Relaxed structures: WV4

Superlattices of WV4 and MoV4 were built with (001) interfaces. Each has n planes of W and then n of Mo, and n was varied. Each stands free: its atoms and lattice relaxed, so the two kinds of layer share one in-plane lattice. The two pure crystals are given unstrained, in the same structure.

MoWV8 (P4/m), 1 + 1 superlattice, relaxed in PBEsol (GPAW):
{"group": "P4/m", "cell": {"a": 6.713, "c": 2.999}, "sites": [["Mo", "1a", 0, 0, 0], ["V", "4j", 0.1977, 0.5964, 0], ["V", "4k", 0.098, 0.3, 0.5], ["W", "1d", 0.5, 0.5, 0.5]]}

MoWV8 (P4/n), 2 + 2 superlattice, relaxed in PBEsol (GPAW):
{"group": "P4/n", "origin": 2, "cell": {"a": 6.701, "c": 6.023}, "sites": [["Mo", "2c", 0.25, 0.25, 0.3746], ["V", "8g", 0.051, 0.6539, 0.3758], ["V", "8g", 0.0514, 0.6517, 0.8741], ["W", "2c", 0.25, 0.25, 0.8756]]}

MoV4 (I4/m), relaxed in PBEsol (GPAW):
{"group": "I4/m", "cell": {"a": 6.702, "c": 3.0}, "sites": [["Mo", "2a", 0, 0, 0], ["V", "8h", 0.0959, 0.7, 0.5]]}
